Hexagonal ZnAgSb from first principles

This crystal was built from MgAuSb (P63mc) by replacing Mg by Zn, then replacing Au by Ag.

VASP relaxed the cell in PBEsol, with PBE PAW potentials (Zn, Ag, Sb), a 450 eV cutoff, Gaussian smearing of 0.1 eV. That geometry also served for the hybrid HSE06 (VASP). A copy was also relaxed with the machine-learned potential SevenNet-0.

Computing times, on virtual CPUs of a shared Intel Xeon server
Method | k-points | One run
PBEsol (VASP) | 9×9×4 | not given
r2SCAN (GPAW) | 9×9×4 | 1.8 min on 6 CPUs
rMS-RPBEl (VASP) | 9×9×4 | not given
HSE06 (VASP) | 8×8×4 | not given
SevenNet-0 | n/a | under 1 s on 1 CPU
One run is the wall time to compute the 6-atom cell from scratch, at fixed geometry with those k-points, plus any analysis of its bands, orbitals and charges, which differs between methods. HSE06 (VASP) takes its exact exchange from every second k-point along each axis.

A machine-learned potential finds that this structure, once disturbed, distorts and gains at least 17 meV per atom. In a related crystal, the density of states at E_F still moved on a denser k-mesh. HSE06 tends to make a metal's bands too wide and its moments too large, so a GGA is often nearer to measurement. The density of states is a broadened average over interpolated bands, and can be 20% or more from the value at the Fermi level itself.

The crystal is hexagonal, P63mc (No. 186), with a = 4.278 Å, c = 8.018 Å. Its sites are Zn 2a (0, 0, 0.469); Sb 2b (2/3, 1/3, 0.287); Ag 2b (1/3, 2/3, 0.127).

At 0 K, SevenNet-0 finds no imaginary vibration in a supercell of 24 atoms. In PBEsol it is unstable against its elements.

Property | Method and value
Formation energy (eV/atom) | PBEsol gives 0.111, SevenNet-0 gives 0.044
Volume per atom (Å³) | PBEsol gives 21.18, SevenNet-0 gives 22.88
Bulk modulus (GPa) | SevenNet-0 gives 54
Density of states at E_F (states/eV per atom) | PBEsol gives 0.38, HSE06 gives 0.28

It has no band gap in PBEsol. It has none in HSE06 either.